Relaxed structures: Y3LuB4

In Y3LuB4, a fraction x of the B atoms was replaced by Ga. Every composition used one cell of 8 atoms with 4 of these sites, and the atoms and the lattice relaxed.

Y3LuB4 (Cm), relaxed in SG4 (VASP):
{"group": "Cm", "cell": {"a": 6.98, "b": 6.341, "c": 6.521, "beta": 105.53}, "sites": [["B", "2a", 0.1132, 0, 0.9533], ["B", "2a", 0.1133, 0.5, 0.9524], ["B", "4b", 0.1377, 0.25, 0.0509], ["Lu", "2a", 0.4359, 0.5, 0.2438], ["Y", "2a", 0.439, 0, 0.2555], ["Y", "4b", 0.3116, 0.2499, 0.7466]]}

Y3LuGaB3 (Cm), relaxed in PBEsol (our DFT code) (doubtful: two programs disagree under PBEsol):
{"group": "Cm", "cell": {"a": 7.822, "b": 6.978, "c": 5.552, "beta": 110.67}, "sites": [["B", "2a", 0.1079, 0.5, 0.9336], ["B", "4b", 0.1512, 0.275, 0.0991], ["Ga", "2a", 0.0969, 0, 0.8892], ["Lu", "2a", 0.4345, 0.5, 0.2643], ["Y", "2a", 0.449, 0, 0.2804], ["Y", "4b", 0.3046, 0.2493, 0.7171]]}

Y3LuGaB3 (Cm), relaxed in SG4 (VASP):
{"group": "Cm", "cell": {"a": 7.823, "b": 6.99, "c": 5.56, "beta": 110.63}, "sites": [["B", "2a", 0.1076, 0.5, 0.9327], ["B", "4b", 0.1508, 0.2748, 0.0987], ["Ga", "2a", 0.0972, 0, 0.8892], ["Lu", "2a", 0.435, 0.5, 0.265], ["Y", "2a", 0.4491, 0, 0.28], ["Y", "4b", 0.3048, 0.2494, 0.7178]]}

Y3LuGa2B2 (Cm), relaxed in PBEsol (our DFT code) (doubtful: two programs disagree under PBEsol):
{"group": "Cm", "cell": {"a": 8.125, "b": 7.364, "c": 5.511, "beta": 111.64}, "sites": [["B", "4b", 0.0916, 0.2508, 0.8641], ["Ga", "2a", 0.152, 0, 0.1098], ["Ga", "2a", 0.1542, 0.5, 0.1167], ["Lu", "2a", 0.3051, 0.5, 0.7285], ["Y", "2a", 0.3066, 0, 0.7215], ["Y", "4b", 0.4494, 0.2504, 0.2976]]}

Y3LuGa2B2 (Cm), relaxed in SG4 (VASP):
{"group": "Cm", "cell": {"a": 8.127, "b": 7.377, "c": 5.521, "beta": 111.6}, "sites": [["B", "4b", 0.0918, 0.2507, 0.8652], ["Ga", "2a", 0.1522, 0, 0.1102], ["Ga", "2a", 0.154, 0.5, 0.1162], ["Lu", "2a", 0.3052, 0.5, 0.7276], ["Y", "2a", 0.3064, 0, 0.7214], ["Y", "4b", 0.4492, 0.2504, 0.297]]}

Y3LuGa2B2 (Cm), relaxed in HSE06 (our DFT code):
{"group": "Cm", "cell": {"a": 8.283, "b": 7.475, "c": 5.541, "beta": 111.96}, "sites": [["B", "4b", 0.0916, 0.2507, 0.8647], ["Ga", "2a", 0.1527, 0, 0.1121], ["Ga", "2a", 0.1546, 0.5, 0.1183], ["Lu", "2a", 0.3056, 0.5, 0.7301], ["Y", "2a", 0.3078, 0, 0.7248], ["Y", "4b", 0.448, 0.2503, 0.2926]]}

Y3LuGa3B (Cm), relaxed in PBEsol (our DFT code) (doubtful: two programs disagree under PBEsol):
{"group": "Cm", "cell": {"a": 8.405, "b": 7.678, "c": 5.621, "beta": 112.33}, "sites": [["B", "2a", 0.1508, 0.5, 0.1428], ["Ga", "2a", 0.16, 0, 0.1491], ["Ga", "4b", 0.0954, 0.2746, 0.8671], ["Lu", "2a", 0.3071, 0.5, 0.6884], ["Y", "2a", 0.2982, 0, 0.7259], ["Y", "4b", 0.4466, 0.2484, 0.2797]]}

Y3LuGa3B (Cm), relaxed in SG4 (VASP):
{"group": "Cm", "cell": {"a": 8.408, "b": 7.689, "c": 5.634, "beta": 112.28}, "sites": [["B", "2a", 0.1506, 0.5, 0.1413], ["Ga", "2a", 0.1601, 0, 0.1489], ["Ga", "4b", 0.0953, 0.2743, 0.8678], ["Lu", "2a", 0.307, 0.5, 0.6889], ["Y", "2a", 0.2982, 0, 0.7255], ["Y", "4b", 0.4467, 0.2484, 0.2799]]}

Y3LuGa4 (Cm), relaxed in PBEsol (our DFT code) (doubtful: two programs disagree under PBEsol):
{"group": "Cm", "cell": {"a": 8.493, "b": 8.001, "c": 5.757, "beta": 111.62}, "sites": [["Ga", "2a", 0.162, 0, 0.1484], ["Ga", "2a", 0.1633, 0.5, 0.154], ["Ga", "4b", 0.0869, 0.2505, 0.8469], ["Lu", "2a", 0.3057, 0.5, 0.7237], ["Y", "2a", 0.3049, 0, 0.7183], ["Y", "4b", 0.4451, 0.2507, 0.2809]]}

Y3LuGa4 (Cm), relaxed in SG4 (VASP):
{"group": "Cm", "cell": {"a": 8.494, "b": 8.019, "c": 5.771, "beta": 111.57}, "sites": [["Ga", "2a", 0.162, 0, 0.1479], ["Ga", "2a", 0.163, 0.5, 0.1529], ["Ga", "4b", 0.0871, 0.2504, 0.8478], ["Lu", "2a", 0.3054, 0.5, 0.7225], ["Y", "2a", 0.3047, 0, 0.7178], ["Y", "4b", 0.4453, 0.2507, 0.2817]]}

Y3LuGa4 (Cm), relaxed in HSE06 (our DFT code):
{"group": "Cm", "cell": {"a": 8.664, "b": 8.126, "c": 5.81, "beta": 111.87}, "sites": [["Ga", "2a", 0.1618, 0, 0.1474], ["Ga", "2a", 0.1625, 0.5, 0.1514], ["Ga", "4b", 0.0875, 0.2503, 0.8491], ["Lu", "2a", 0.3063, 0.5, 0.7256], ["Y", "2a", 0.3059, 0, 0.7217], ["Y", "4b", 0.4443, 0.2506, 0.2779]]}
